Relaxed structures: Au3CuIn

The outermost plane of In on both faces of a (100) film of Au3CuIn was replaced by Ga, Ag or Sn. The film has 20 atoms in its cell. They relaxed, at the in-plane lattice that an earlier step gave it.

A (100) film of Au3CuIn, about 8 Å thick (on the ordered crystal's own axes), relaxed in PBEsol:
20
Lattice="5.497 0 0 0 7.8235 0 0 0 19.2578" pbc="T T F"
Au 1.364 1.837 6.512
Au 4.133 1.837 6.512
In 2.748 4.287 6.507
Au 2.748 7.191 6.458
Cu 0 7.295 6.548
Au 1.349 5.788 8.487
Au 4.148 5.788 8.487
Cu 2.748 1.094 8.59
In 0 3.376 8.576
Au 0 0.58 8.788
Au 2.748 7.243 10.47
In 2.748 4.447 10.682
Cu 0 6.729 10.667
Au 1.399 2.036 10.771
Au 4.098 2.036 10.771
Cu 2.748 0.529 12.709
Au 1.385 5.986 12.746
Au 4.112 5.986 12.746
Au 0 0.632 12.799
In 0 3.537 12.751

A (100) film of Au3CuIn, about 8 Å thick (on the ordered crystal's own axes), relaxed in r2SCAN:
20
Lattice="5.497 0 0 0 7.8235 0 0 0 19.2578" pbc="T T F"
In 2.748 4.331 6.378
Au 2.748 7.181 6.386
Au 1.366 1.861 6.458
Au 4.131 1.861 6.458
Cu 0 7.296 6.523
In 0 3.351 8.538
Au 1.355 5.752 8.484
Au 4.142 5.752 8.484
Cu 2.748 1.087 8.551
Au 0 0.554 8.789
Au 2.748 7.27 10.469
In 2.748 4.472 10.72
Cu 0 6.736 10.707
Au 1.394 2.072 10.774
Au 4.103 2.072 10.774
Cu 2.748 0.527 12.734
Au 1.383 5.963 12.8
Au 4.114 5.963 12.8
Au 0 0.642 12.872
In 0 3.493 12.88

A (100) film of Au3CuIn, about 8 Å thick (on the ordered crystal's own axes), with Ga for the outermost In, relaxed in PBEsol:
20
Lattice="5.497 0 0 0 7.8235 0 0 0 19.3413" pbc="T T F"
Au 2.748 7.414 6.611
Au 1.35 1.977 6.667
Au 4.147 1.977 6.667
Cu 0 7.485 6.658
Ga 2.748 4.138 6.855
Au 1.351 5.759 8.315
Au 4.146 5.759 8.315
Cu 2.748 1.471 8.804
In 0 3.367 8.777
Au 0 0.553 9.01
Au 2.748 7.271 10.332
Cu 0 6.352 10.537
In 2.748 4.456 10.565
Au 1.398 2.064 11.027
Au 4.099 2.064 11.027
Ga 0 3.686 12.486
Cu 2.748 0.339 12.684
Au 0 0.409 12.731
Au 1.398 5.846 12.674
Au 4.099 5.846 12.674

A (100) film of Au3CuIn, about 8 Å thick (on the ordered crystal's own axes), with Ga for the outermost In, relaxed in r2SCAN:
20
Lattice="5.497 0 0 0 7.8235 0 0 0 19.3413" pbc="T T F"
Au 2.748 7.362 6.528
Au 1.361 2.001 6.587
Au 4.136 2.001 6.587
Cu 0 7.481 6.601
Ga 2.748 4.216 6.734
Au 1.352 5.74 8.344
Au 4.145 5.74 8.344
Cu 2.748 1.36 8.73
In 0 3.352 8.733
Au 0 0.552 8.954
Au 2.748 7.271 10.387
In 2.748 4.471 10.608
Cu 0 6.464 10.612
Au 1.397 2.083 10.997
Au 4.1 2.083 10.997
Ga 0 3.607 12.607
Cu 2.748 0.342 12.74
Au 0 0.462 12.813
Au 1.387 5.822 12.754
Au 4.11 5.822 12.754

A (100) film of Au3CuIn, about 8 Å thick (on the ordered crystal's own axes), with Ag for the outermost In, relaxed in PBEsol:
20
Lattice="5.497 0 0 0 7.8235 0 0 0 19.3413" pbc="T T F"
Au 1.367 1.265 6.512
Au 4.13 1.265 6.512
Au 2.748 6.691 6.529
Cu 0 6.889 6.821
Ag 2.748 3.748 6.95
In 0 3.114 8.178
Cu 2.748 1.691 8.616
Au 1.369 5.519 8.632
Au 4.128 5.519 8.632
Au 0 0.339 9.137
Au 2.748 7.484 10.205
Au 1.379 2.305 10.709
Au 4.118 2.305 10.709
Cu 0 6.133 10.726
In 2.748 4.71 11.163
Ag 0 4.076 12.391
Cu 2.748 0.935 12.52
Au 0 1.132 12.812
Au 1.381 6.558 12.829
Au 4.115 6.558 12.829

A (100) film of Au3CuIn, about 8 Å thick (on the ordered crystal's own axes), with Ag for the outermost In, relaxed in r2SCAN:
20
Lattice="5.497 0 0 0 7.8235 0 0 0 19.3413" pbc="T T F"
Au 1.37 1.256 6.453
Au 4.127 1.256 6.453
Au 2.748 6.652 6.456
Cu 0 6.874 6.801
Ag 2.748 3.762 6.858
In 0 3.092 8.141
Cu 2.748 1.722 8.583
Au 1.371 5.499 8.629
Au 4.126 5.499 8.629
Au 0 0.321 9.155
Au 2.748 7.502 10.187
Au 1.378 2.325 10.712
Au 4.119 2.325 10.712
Cu 0 6.101 10.758
In 2.748 4.731 11.201
Cu 2.748 0.949 12.541
Ag 0 4.062 12.483
Au 0 1.172 12.885
Au 1.379 6.568 12.889
Au 4.118 6.568 12.889

A (100) film of Au3CuIn, about 8 Å thick (on the ordered crystal's own axes), with Sn for the outermost In, relaxed in PBEsol:
20
Lattice="5.497 0 0 0 7.8235 0 0 0 19.3413" pbc="T T F"
Au 1.355 1.83 6.534
Au 4.142 1.83 6.534
Sn 2.748 4.304 6.47
Au 2.748 7.238 6.541
Cu 0 7.31 6.653
In 0 3.315 8.543
Au 1.354 5.719 8.492
Au 4.143 5.719 8.492
Cu 2.748 1.316 8.657
Au 0 0.513 8.956
Au 2.748 7.311 10.385
Cu 0 6.508 10.685
Au 1.395 2.105 10.849
Au 4.102 2.105 10.849
In 2.748 4.509 10.798
Cu 2.748 0.514 12.688
Au 0 0.585 12.8
Au 1.394 5.994 12.807
Au 4.103 5.994 12.807
Sn 0 3.52 12.871

A (100) film of Au3CuIn, about 8 Å thick (on the ordered crystal's own axes), with Sn for the outermost In, relaxed in r2SCAN:
20
Lattice="5.497 0 0 0 7.8235 0 0 0 19.3413" pbc="T T F"
Sn 2.748 4.367 6.242
Au 1.359 1.878 6.48
Au 4.138 1.878 6.48
Au 2.748 7.277 6.526
Cu 0 7.384 6.689
Au 1.358 5.646 8.398
Au 4.139 5.646 8.398
In 0 3.242 8.554
Cu 2.748 1.553 8.686
Au 0 0.448 9.088
Au 2.748 7.375 10.254
Cu 0 6.271 10.656
In 2.748 4.581 10.787
Au 1.391 2.178 10.943
Au 4.106 2.178 10.943
Cu 2.748 0.44 12.652
Au 0 0.546 12.815
Au 1.389 5.945 12.861
Au 4.108 5.945 12.861
Sn 0 3.456 13.099
